Relaxed structures: Ge2Sb4SeTe7

In Ge2Sb4SeTe7, one Sb atom in 12 (site 1 of 4) was replaced by Ti, Sn or Bi. All runs used one cell of 42 atoms, in which the atoms and the lattice relaxed.

Ge2Sb4SeTe7 (Cm), relaxed in r2SCAN+rVV10:
{"group": "Cm", "cell": {"a": 7.303, "b": 4.215, "c": 27.823, "beta": 94.91}, "sites": [["Ge", "2a", 0.2119, 0.5, 0.1365], ["Ge", "2a", 0.2144, 0, 0.6444], ["Sb", "2a", 0.0009, 0.5, 0.5032], ["Sb", "2a", 0.0032, 0, 0.0104], ["Sb", "2a", 0.2868, 0.5, 0.3579], ["Sb", "2a", 0.289, 0, 0.8651], ["Se", "2a", 0.3537, 0, 0.0634], ["Te", "2a", 0.0618, 0, 0.1875], ["Te", "2a", 0.0642, 0.5, 0.6952], ["Te", "2a", 0.1442, 0, 0.4318], ["Te", "2a", 0.1466, 0.5, 0.9394], ["Te", "2a", 0.3548, 0.5, 0.5664], ["Te", "2a", 0.4331, 0, 0.2959], ["Te", "2a", 0.4353, 0.5, 0.8029]]}

Ge2Sb4SeTe7 (Cm), relaxed in rVV10:
{"group": "Cm", "cell": {"a": 7.49, "b": 4.322, "c": 27.842, "beta": 95.01}, "sites": [["Ge", "2a", 0.2132, 0.5, 0.1393], ["Ge", "2a", 0.2159, 0, 0.6474], ["Sb", "2a", 0.0005, 0.5, 0.5023], ["Sb", "2a", 0.0033, 0, 0.0104], ["Sb", "2a", 0.2856, 0.5, 0.3545], ["Sb", "2a", 0.288, 0, 0.8624], ["Se", "2a", 0.3538, 0, 0.0644], ["Te", "2a", 0.0633, 0, 0.1914], ["Te", "2a", 0.0659, 0.5, 0.6992], ["Te", "2a", 0.1436, 0, 0.4309], ["Te", "2a", 0.1463, 0.5, 0.939], ["Te", "2a", 0.3544, 0.5, 0.5664], ["Te", "2a", 0.4319, 0, 0.2923], ["Te", "2a", 0.4343, 0.5, 0.8]]}

Ti substituting for Sb (site 1 of 4) in Ge2Sb4SeTe7 (Cm), 1 in 12, spin-polarized, relaxed in r2SCAN+rVV10:
42
Lattice="-6.2922 3.6336 0.0013 6.2915 3.6324 -0.0026 -2.0892 -1.2062 -27.7801" pbc="T T T"
Te -2.09 1.214 -26.104
Te 2.105 1.216 -26.108
Te 0.006 4.849 -26.105
Sb 0.006 0.004 -24.061
Sb -2.09 3.636 -24.056
Sb 2.104 3.638 -24.058
Te -4.188 2.427 -22.318
Te 0.007 2.426 -22.32
Te 4.202 2.426 -22.324
Te -2.096 1.207 -19.273
Te 2.103 1.214 -19.275
Te -0.003 4.847 -19.274
Ge 0.009 0.005 -17.858
Ge -2.094 3.626 -17.857
Ge 2.093 3.639 -17.859
Te -4.193 2.421 -15.66
Te 0 2.424 -15.661
Te 4.195 2.422 -15.67
Sb -2.094 1.2 -13.906
Sb 2.115 1.221 -13.899
Sb -0.008 4.852 -13.907
Te -0.096 -0.056 -11.876
Te 2.199 3.578 -11.877
Te -2.094 3.749 -11.876
Ti 4.203 2.427 -10.16
Sb -4.186 2.426 -9.858
Sb 0.007 2.428 -9.859
Te -2.092 1.033 -8.381
Te 2.267 1.309 -8.382
Te -0.152 4.938 -8.382
Te 2.097 3.634 -5.25
Te 0.003 0.002 -5.25
Te -2.096 3.633 -5.249
Ge -4.192 2.424 -3.832
Ge 0.002 2.424 -3.833
Ge 4.195 2.422 -3.83
Se -2.101 1.211 -1.784
Se 2.1 1.212 -1.788
Se -0.003 4.841 -1.785
Sb -0.001 -0.001 -0.313
Sb -2.098 3.634 -0.315
Sb 2.097 3.632 -0.316

Ti substituting for Sb (site 1 of 4) in Ge2Sb4SeTe7 (Cm), 1 in 12, spin-polarized, relaxed in rVV10:
42
Lattice="-6.4433 3.7221 0.0022 6.4415 3.719 -0.0044 -2.1328 -1.2314 -27.8341" pbc="T T T"
Te -2.135 1.246 -26.136
Te 2.161 1.248 -26.142
Te 0.01 4.969 -26.138
Sb 0.011 0.007 -24.038
Sb -2.135 3.727 -24.031
Sb 2.159 3.729 -24.034
Te -4.283 2.489 -22.279
Te 0.012 2.487 -22.281
Te 4.307 2.487 -22.288
Te -2.142 1.238 -19.422
Te 2.159 1.247 -19.427
Te -0.001 4.967 -19.424
Ge 0.016 0.009 -17.98
Ge -2.14 3.716 -17.98
Ge 2.146 3.73 -17.982
Te -4.291 2.481 -15.684
Te 0.001 2.485 -15.686
Te 4.3 2.482 -15.686
Sb -2.141 1.236 -13.906
Sb 2.164 1.25 -13.902
Sb -0.002 4.969 -13.909
Te -0.113 -0.065 -11.848
Te 2.272 3.654 -11.848
Te -2.143 3.862 -11.846
Ti 4.308 2.487 -10.115
Sb -4.286 2.489 -9.783
Sb 0.011 2.485 -9.786
Te -2.14 1.022 -8.321
Te 2.354 1.359 -8.318
Te -0.187 5.077 -8.323
Te 0.004 0.002 -5.37
Te -2.146 3.72 -5.37
Te 2.146 3.723 -5.372
Ge -4.291 2.483 -3.926
Ge 0.003 2.483 -3.929
Ge 4.295 2.48 -3.919
Se -2.153 1.24 -1.812
Se 2.151 1.242 -1.818
Se -0.005 4.956 -1.814
Sb -0.002 -0.001 -0.315
Sb -2.148 3.722 -0.318
Sb 2.148 3.719 -0.32

Sn substituting for Sb (site 1 of 4) in Ge2Sb4SeTe7 (Cm), 1 in 12, relaxed in r2SCAN+rVV10:
42
Lattice="-6.3145 3.6589 -0.0013 6.303 3.6391 0.0026 -2.1097 -1.218 -27.6301" pbc="T T T"
Te -2.113 1.215 -25.929
Te 2.092 1.208 -25.93
Te -0.016 4.86 -25.928
Sb -0.017 -0.01 -23.852
Sb -2.124 3.644 -23.851
Sb 2.082 3.637 -23.85
Te -4.227 2.428 -22.127
Te -0.022 2.423 -22.126
Te 4.185 2.416 -22.123
Te 2.1 1.212 -19.251
Te -2.104 1.223 -19.245
Te -0.004 4.865 -19.243
Ge -0.004 -0.003 -17.822
Ge 2.099 3.638 -17.818
Ge -2.114 3.658 -17.82
Te -4.213 2.436 -15.708
Te -0.008 2.431 -15.706
Te 4.199 2.424 -15.716
Sb -2.113 1.214 -13.917
Sb 2.093 1.209 -13.924
Sb -0.016 4.861 -13.916
Te 0 0 -11.991
Te -2.121 3.629 -11.994
Te 2.071 3.647 -11.993
Sn 4.185 2.416 -9.941
Sb -4.227 2.427 -9.84
Sb -0.023 2.424 -9.838
Te -2.128 1.231 -8.17
Te 2.06 1.19 -8.172
Te -0.009 4.84 -8.169
Te 0.016 0.009 -5.184
Te -2.088 3.672 -5.18
Te 2.125 3.654 -5.179
Ge -4.192 2.45 -3.772
Ge 0.014 2.443 -3.77
Ge 4.221 2.437 -3.761
Se -2.097 1.221 -1.741
Se 2.113 1.22 -1.74
Se -0.003 4.871 -1.74
Sb 0.003 0.001 -0.257
Sb 2.101 3.647 -0.258
Sb -2.105 3.655 -0.26

Sn substituting for Sb (site 1 of 4) in Ge2Sb4SeTe7 (Cm), 1 in 12, relaxed in rVV10:
42
Lattice="-6.4716 3.7488 0.0009 6.4608 3.7301 -0.0019 -2.1476 -1.2399 -27.7833" pbc="T T T"
Te 2.161 1.248 -26.071
Te -2.149 1.254 -26.068
Te 0.001 4.991 -26.069
Sb 0.002 0.001 -23.928
Sb -2.157 3.746 -23.927
Sb 2.154 3.738 -23.928
Te -4.313 2.5 -22.193
Te -0.002 2.494 -22.194
Te 4.309 2.488 -22.193
Te 2.16 1.247 -19.455
Te -2.15 1.256 -19.448
Te 0.002 4.989 -19.449
Ge 0.003 0.002 -18
Ge 2.16 3.734 -17.997
Ge -2.157 3.752 -17.997
Te -4.314 2.499 -15.789
Te -0.004 2.493 -15.79
Te 4.308 2.487 -15.807
Sb -2.162 1.245 -13.977
Sb 2.152 1.243 -13.987
Sb -0.013 4.984 -13.978
Te 0.01 0.006 -12.038
Te -2.167 3.717 -12.041
Te 2.125 3.744 -12.042
Sn 4.294 2.479 -9.932
Sb -4.329 2.488 -9.8
Sb -0.02 2.486 -9.801
Te 2.118 1.223 -8.129
Te -2.174 1.263 -8.125
Te -0.004 4.965 -8.126
Te 0.014 0.008 -5.291
Te 2.18 3.743 -5.289
Te -2.14 3.765 -5.288
Ge -4.295 2.51 -3.852
Ge 0.015 2.505 -3.853
Ge 4.327 2.498 -3.846
Se -2.149 1.252 -1.771
Se 2.165 1.25 -1.773
Se -0.001 4.991 -1.772
Sb 0.005 0.003 -0.26
Sb -2.155 3.746 -0.262
Sb 2.156 3.739 -0.263

Bi substituting for Sb (site 1 of 4) in Ge2Sb4SeTe7 (Cm), 1 in 12, relaxed in r2SCAN+rVV10:
42
Lattice="-6.3317 3.6548 0.0038 6.3323 3.656 -0.0076 -2.0871 -1.205 -27.7654" pbc="T T T"
Te -2.088 1.231 -26.075
Te 2.134 1.232 -26.078
Te 0.023 4.887 -26.079
Sb 0.025 0.014 -24.023
Sb -2.087 3.669 -24.023
Sb 2.135 3.669 -24.026
Te -4.196 2.451 -22.297
Te 0.025 2.452 -22.301
Te 4.247 2.452 -22.305
Te -2.099 1.224 -19.316
Te 2.124 1.226 -19.32
Te 0.011 4.881 -19.319
Ge 0.017 0.01 -17.911
Ge -2.097 3.66 -17.911
Ge 2.122 3.665 -17.914
Te 4.23 2.442 -15.765
Te -4.212 2.442 -15.742
Te 0.009 2.442 -15.746
Sb -2.1 1.211 -14
Sb 2.134 1.232 -14.004
Sb -0.001 4.887 -14.004
Te 0.025 0.015 -12.027
Te -2.099 3.646 -12.027
Te 2.108 3.67 -12.031
Bi 4.234 2.445 -9.969
Sb -4.208 2.444 -9.919
Sb 0.013 2.444 -9.923
Te 2.063 1.191 -8.201
Te -2.097 1.298 -8.197
Te 0.076 4.846 -8.201
Te -0.01 -0.006 -5.177
Te 2.122 3.65 -5.18
Te -2.11 3.668 -5.177
Ge -4.219 2.438 -3.768
Ge 0.002 2.438 -3.771
Ge 4.224 2.439 -3.755
Se -2.114 1.217 -1.737
Se 2.107 1.216 -1.741
Se -0.002 4.872 -1.741
Sb -0.001 0 -0.276
Sb -2.111 3.654 -0.274
Sb 2.109 3.655 -0.278

Bi substituting for Sb (site 1 of 4) in Ge2Sb4SeTe7 (Cm), 1 in 12, relaxed in rVV10:
42
Lattice="-6.492 3.746 0.0043 6.4939 3.7492 -0.0086 -2.1372 -1.2339 -27.7688" pbc="T T T"
Te -2.139 1.263 -26.071
Te 2.19 1.264 -26.074
Te 0.026 5.011 -26.075
Sb 2.192 3.763 -23.953
Sb 0.027 0.016 -23.949
Sb -2.137 3.763 -23.949
Te -4.3 2.513 -22.217
Te 0.028 2.514 -22.221
Te 4.357 2.515 -22.226
Te -2.148 1.257 -19.431
Te 2.182 1.26 -19.436
Te 0.016 5.007 -19.436
Ge 0.022 0.013 -17.999
Ge -2.145 3.753 -17.999
Ge 2.18 3.761 -18.003
Te 4.339 2.505 -15.761
Te -4.318 2.503 -15.743
Te 0.011 2.504 -15.747
Sb -2.151 1.244 -13.974
Sb 2.188 1.263 -13.978
Sb 0.004 5.01 -13.978
Te 0.025 0.014 -11.996
Te -2.151 3.74 -11.997
Te 2.166 3.763 -12.001
Bi 4.344 2.508 -9.883
Sb -4.314 2.506 -9.818
Sb 0.015 2.507 -9.822
Te 2.132 1.231 -8.096
Te -2.149 1.313 -8.092
Te 0.065 4.978 -8.097
Te -0.01 -0.006 -5.291
Te 2.179 3.742 -5.295
Te -2.162 3.762 -5.291
Ge -4.324 2.5 -3.851
Ge 0.005 2.5 -3.856
Ge 4.334 2.502 -3.84
Se -2.169 1.247 -1.772
Se 2.157 1.246 -1.776
Se -0.002 4.993 -1.776
Sb -0.001 -0.001 -0.278
Sb -2.165 3.745 -0.278
Sb 2.163 3.748 -0.282
